CuGa2AsSe2 (I-4m2)

The starting structure is a calculated one, made by putting other elements into a structure from the Materials Project or the Crystallography Open Database and relaxing it with the learned potential PET-OMat.

Method
VASP relaxed the cell in r2SCAN, with PBE PAW potentials (Cu, Ga_d, As, Se), a 500 eV cutoff, Gaussian smearing of 0.02 eV. That geometry also served for the hybrid HSE06 (VASP). A copy was also relaxed with PBEsol (VASP).

Computing times, on virtual CPUs of a shared AMD EPYC server
Method | k-points | One run
r2SCAN (VASP) | 7×7×7 | not given
PBEsol (VASP) | 7×7×7 | not given
MS2 (GPAW) | 7×7×7 | 6.4 min on 8 CPUs
HSE06 (VASP) | 4×4×4 | not given
HSE12s (VASP) | 4×4×4 | not given
One run is the wall time to compute the 6-atom cell from scratch, at fixed geometry with those k-points, plus any analysis of its bands, orbitals and charges, which differs between methods.

Optical values are for the mean permittivity over polarisations, from direct transitions, broadened by 0.1 eV or more, and lack excitons, local fields and phonons. They have a k-mesh of their own (12×12×12), which can leave them a few per cent off. For HSE06 they come from the transitions of r2SCAN, all moved by the difference between the direct gaps, which can jump by a few tenths of an eV where that gap changes its k-point or its bands. The onset of absorption is not the band gap. In tests on known crystals, it was typically 23% too low in PBEsol and 8% too low in r2SCAN, but 9% too high with the hybrid HSE06. In tests on transparent crystals, the index at 589 nm was typically 11% too high in PBEsol and 6% too high in r2SCAN, and 3 or 4% off with the hybrid HSE06.

Structure
data_CuGa2AsSe2
_symmetry_space_group_name_H-M 'I-4m2'
_symmetry_Int_Tables_number 119
_cell_length_a 3.966
_cell_length_b 3.966
_cell_length_c 16.919
_cell_angle_alpha 90
_cell_angle_beta 90
_cell_angle_gamma 90
loop_
_atom_site_label
_atom_site_fract_x
_atom_site_fract_y
_atom_site_fract_z
Cu1 0 0 0
Ga1 0 0 0.3338
As1 0 0.5 0.25
Se1 0.5 0 0.0803

Ga has 2 As at 2.44 and 2 Se at 2.46 Å; Cu has 4 Se at 2.40 Å.

Properties
Property | r2SCAN | HSE06 | PBEsol
Band gap (eV) | 0.18 | 0.91 | 0.00
Formation energy (eV/atom) | −0.526 | n/a | −0.399
Volume per atom (Å³) | 22.18 | n/a | 21.96
Onset of strong absorption (10 per μm), in eV | 1.62 | 2.12 | n/a
Reflectance at 589 nm (%) | 29.3 | 29.9 | 32.8
Refractive index at 589 nm | 3.22 | 3.35 | 3.45

The r2SCAN gap is so narrow that the bands may be crossed or inverted.

Stability
At 0 K, the machine-learned potential PET-MAD-S 1.6 finds no imaginary vibration in a supercell of 24 atoms.